Relaxed structures: V2GaC

In V2GaC, one Ga atom in 8 was replaced by Al, Si or Ge. All runs used one cell of 32 atoms, in which the atoms and the lattice relaxed.

V2GaC (P63/mmc), relaxed in GAM (VASP):
{"group": "P6_3/mmc", "cell": {"a": 2.879, "c": 13.024}, "sites": [["C", "2a", 0, 0, 0], ["Ga", "2d", "1/3", "2/3", 0.75], ["V", "4f", "1/3", "2/3", 0.0857]]}

Al substituting for Ga in V2GaC (P63/mmc), 1 in 8, relaxed in r2SCAN (our DFT code):
{"group": "P-6m2", "cell": {"a": 5.824, "c": 12.825}, "sites": [["Al", "1a", 0, 0, 0], ["C", "2h", "1/3", "2/3", 0.2508], ["C", "6n", 0.3336, 0.1668, 0.2505], ["Ga", "1f", "2/3", "1/3", 0.5], ["Ga", "3j", 0.0006, 0.5003, 0], ["Ga", "3k", 0.1666, 0.3333, 0.5], ["V", "2g", 0, 0, 0.3365], ["V", "2i", "2/3", "1/3", 0.1641], ["V", "6n", 0.1669, 0.3339, 0.1647], ["V", "6n", 0.5002, 0.0003, 0.3367]]}

Al substituting for Ga in V2GaC (P63/mmc), 1 in 8, relaxed in PBEsol (our DFT code):
{"group": "P-6m2", "cell": {"a": 5.795, "c": 12.756}, "sites": [["Al", "1a", 0, 0, 0], ["C", "2h", "1/3", "2/3", 0.2509], ["C", "6n", 0.3336, 0.1668, 0.2505], ["Ga", "1f", "2/3", "1/3", 0.5], ["Ga", "3j", 0.001, 0.5005, 0], ["Ga", "3k", 0.1666, 0.3332, 0.5], ["V", "2g", 0, 0, 0.3363], ["V", "2i", "2/3", "1/3", 0.1642], ["V", "6n", 0.167, 0.334, 0.165], ["V", "6n", 0.5002, 0.0003, 0.3365]]}

Al substituting for Ga in V2GaC (P63/mmc), 1 in 8, relaxed in GAM (VASP):
{"group": "P-6m2", "cell": {"a": 5.752, "c": 13.039}, "sites": [["Al", "1a", 0, 0, 0], ["C", "2h", "1/3", "2/3", 0.2503], ["C", "6n", 0.3335, 0.1667, 0.25], ["Ga", "1f", "2/3", "1/3", 0.5], ["Ga", "3j", 0.0002, 0.5001, 0], ["Ga", "3k", 0.1666, 0.3332, 0.5], ["V", "2g", 0, 0, 0.3358], ["V", "2i", "2/3", "1/3", 0.1641], ["V", "6n", 0.1668, 0.3336, 0.1643], ["V", "6n", 0.5001, 0.0002, 0.3359]]}

Al substituting for Ga in V2GaC (P63/mmc), 1 in 8, relaxed in r2SCAN+SOC (our DFT code):
{"group": "P-6m2", "cell": {"a": 5.824, "c": 12.824}, "sites": [["Al", "1a", 0, 0, 0], ["C", "2h", "1/3", "2/3", 0.2509], ["C", "6n", 0.3336, 0.1668, 0.2505], ["Ga", "1f", "2/3", "1/3", 0.5], ["Ga", "3j", 0.0006, 0.5003, 0], ["Ga", "3k", 0.1666, 0.3333, 0.5], ["V", "2g", 0, 0, 0.3365], ["V", "2i", "2/3", "1/3", 0.1641], ["V", "6n", 0.167, 0.3339, 0.1648], ["V", "6n", 0.5002, 0.0003, 0.3367]]}

Al substituting for Ga in V2GaC (P63/mmc), 1 in 8, relaxed in HSE06 (our DFT code):
{"group": "P-6m2", "cell": {"a": 5.795, "c": 12.751}, "sites": [["Al", "1a", 0, 0, 0], ["C", "2h", "1/3", "2/3", 0.2507], ["C", "6n", 0.3335, 0.1668, 0.2504], ["Ga", "1f", "2/3", "1/3", 0.5], ["Ga", "3j", 0.0006, 0.5003, 0], ["Ga", "3k", 0.1667, 0.3334, 0.5], ["V", "2g", 0, 0, 0.3353], ["V", "2i", "2/3", "1/3", 0.1651], ["V", "6n", 0.167, 0.334, 0.1656], ["V", "6n", 0.5002, 0.0003, 0.3355]]}

Si substituting for Ga in V2GaC (P63/mmc), 1 in 8, relaxed in r2SCAN (our DFT code):
{"group": "P-6m2", "cell": {"a": 5.837, "c": 12.677}, "sites": [["C", "2h", "1/3", "2/3", 0.2473], ["C", "6n", 0.3326, 0.1663, 0.2489], ["Ga", "1f", "2/3", "1/3", 0.5], ["Ga", "3j", 0.5028, 0.0057, 0], ["Ga", "3k", 0.167, 0.3341, 0.5], ["Si", "1a", 0, 0, 0], ["V", "2g", 0, 0, 0.3352], ["V", "2i", "2/3", "1/3", 0.1637], ["V", "6n", 0.0011, 0.5005, 0.3348], ["V", "6n", 0.1651, 0.3303, 0.1606]]}

Si substituting for Ga in V2GaC (P63/mmc), 1 in 8, relaxed in PBEsol (our DFT code):
{"group": "P-6m2", "cell": {"a": 5.803, "c": 12.621}, "sites": [["C", "2h", "1/3", "2/3", 0.2473], ["C", "6n", 0.3327, 0.1664, 0.2489], ["Ga", "1f", "2/3", "1/3", 0.5], ["Ga", "3j", 0.5025, 0.0051, 0], ["Ga", "3k", 0.167, 0.334, 0.5], ["Si", "1a", 0, 0, 0], ["V", "2g", 0, 0, 0.3352], ["V", "2i", "2/3", "1/3", 0.1636], ["V", "6n", 0.001, 0.5005, 0.3348], ["V", "6n", 0.1651, 0.3303, 0.1609]]}

Si substituting for Ga in V2GaC (P63/mmc), 1 in 8, relaxed in GAM (VASP):
{"group": "P-6m2", "cell": {"a": 5.742, "c": 12.923}, "sites": [["C", "2h", "1/3", "2/3", 0.246], ["C", "6n", 0.3328, 0.1664, 0.2484], ["Ga", "1f", "2/3", "1/3", 0.5], ["Ga", "3j", 0.5024, 0.0049, 0], ["Ga", "3k", 0.1669, 0.3338, 0.5], ["Si", "1a", 0, 0, 0], ["V", "2g", 0, 0, 0.3346], ["V", "2i", "2/3", "1/3", 0.1631], ["V", "6n", 0.0015, 0.5008, 0.3341], ["V", "6n", 0.1643, 0.3287, 0.1595]]}

Si substituting for Ga in V2GaC (P63/mmc), 1 in 8, relaxed in r2SCAN+SOC (our DFT code):
{"group": "P-6m2", "cell": {"a": 5.838, "c": 12.676}, "sites": [["C", "2h", "1/3", "2/3", 0.2474], ["C", "6n", 0.3326, 0.1663, 0.2489], ["Ga", "1f", "2/3", "1/3", 0.5], ["Ga", "3j", 0.5029, 0.0057, 0], ["Ga", "3k", 0.167, 0.3341, 0.5], ["Si", "1a", 0, 0, 0], ["V", "2g", 0, 0, 0.3352], ["V", "2i", "2/3", "1/3", 0.1637], ["V", "6n", 0.0011, 0.5005, 0.3348], ["V", "6n", 0.1651, 0.3303, 0.1606]]}

Si substituting for Ga in V2GaC (P63/mmc), 1 in 8, relaxed in HSE06 (our DFT code):
{"group": "P-6m2", "cell": {"a": 5.806, "c": 12.601}, "sites": [["C", "2h", "1/3", "2/3", 0.2471], ["C", "6n", 0.3323, 0.1661, 0.2488], ["Ga", "1f", "2/3", "1/3", 0.5], ["Ga", "3j", 0.5029, 0.0057, 0], ["Ga", "3k", 0.1671, 0.3343, 0.5], ["Si", "1a", 0, 0, 0], ["V", "2g", 0, 0, 0.3344], ["V", "2i", "2/3", "1/3", 0.1644], ["V", "6n", 0.0011, 0.5006, 0.3337], ["V", "6n", 0.165, 0.33, 0.1612]]}

Ge substituting for Ga in V2GaC (P63/mmc), 1 in 8, relaxed in r2SCAN (our DFT code):
{"group": "P-6m2", "cell": {"a": 5.85, "c": 12.694}, "sites": [["C", "2h", "1/3", "2/3", 0.2486], ["C", "6n", 0.3329, 0.1664, 0.2495], ["Ga", "1f", "2/3", "1/3", 0.5], ["Ga", "3j", 0.5018, 0.0036, 0], ["Ga", "3k", 0.1669, 0.3338, 0.5], ["Ge", "1a", 0, 0, 0], ["V", "2g", 0, 0, 0.3355], ["V", "2i", "2/3", "1/3", 0.1639], ["V", "6n", 0.0005, 0.5002, 0.3352], ["V", "6n", 0.166, 0.3319, 0.1623]]}

Ge substituting for Ga in V2GaC (P63/mmc), 1 in 8, relaxed in PBEsol (our DFT code):
{"group": "P-6m2", "cell": {"a": 5.813, "c": 12.641}, "sites": [["C", "2h", "1/3", "2/3", 0.2486], ["C", "6n", 0.3329, 0.1665, 0.2495], ["Ga", "1f", "2/3", "1/3", 0.5], ["Ga", "3j", 0.5017, 0.0033, 0], ["Ga", "3k", 0.1669, 0.3338, 0.5], ["Ge", "1a", 0, 0, 0], ["V", "2g", 0, 0, 0.3355], ["V", "2i", "2/3", "1/3", 0.1638], ["V", "6n", 0.0005, 0.5002, 0.3352], ["V", "6n", 0.1659, 0.3318, 0.1624]]}

Ge substituting for Ga in V2GaC (P63/mmc), 1 in 8, relaxed in GAM (VASP):
{"group": "P-6m2", "cell": {"a": 5.763, "c": 12.966}, "sites": [["C", "2h", "1/3", "2/3", 0.2483], ["C", "6n", 0.3331, 0.1666, 0.2494], ["Ga", "1f", "2/3", "1/3", 0.5], ["Ga", "3j", 0.501, 0.0021, 0], ["Ga", "3k", 0.1668, 0.3336, 0.5], ["Ge", "1a", 0, 0, 0], ["V", "2g", 0, 0, 0.3352], ["V", "2i", "2/3", "1/3", 0.1636], ["V", "6n", 0.0007, 0.5003, 0.3349], ["V", "6n", 0.1657, 0.3314, 0.1623]]}

Ge substituting for Ga in V2GaC (P63/mmc), 1 in 8, relaxed in r2SCAN+SOC (our DFT code):
{"group": "P-6m2", "cell": {"a": 5.85, "c": 12.693}, "sites": [["C", "2h", "1/3", "2/3", 0.2486], ["C", "6n", 0.3329, 0.1664, 0.2495], ["Ga", "1f", "2/3", "1/3", 0.5], ["Ga", "3j", 0.5018, 0.0036, 0], ["Ga", "3k", 0.1669, 0.3338, 0.5], ["Ge", "1a", 0, 0, 0], ["V", "2g", 0, 0, 0.3355], ["V", "2i", "2/3", "1/3", 0.1639], ["V", "6n", 0.0005, 0.5002, 0.3352], ["V", "6n", 0.166, 0.3319, 0.1623]]}

Ge substituting for Ga in V2GaC (P63/mmc), 1 in 8, relaxed in HSE06 (our DFT code):
{"group": "P-6m2", "cell": {"a": 5.816, "c": 12.625}, "sites": [["C", "2h", "1/3", "2/3", 0.2484], ["C", "6n", 0.3327, 0.1663, 0.2494], ["Ga", "1f", "2/3", "1/3", 0.5], ["Ga", "3j", 0.5018, 0.0037, 0], ["Ga", "3k", 0.167, 0.334, 0.5], ["Ge", "1a", 0, 0, 0], ["V", "2g", 0, 0, 0.3347], ["V", "2i", "2/3", "1/3", 0.1646], ["V", "6n", 0.0006, 0.5003, 0.3342], ["V", "6n", 0.1657, 0.3315, 0.1629]]}
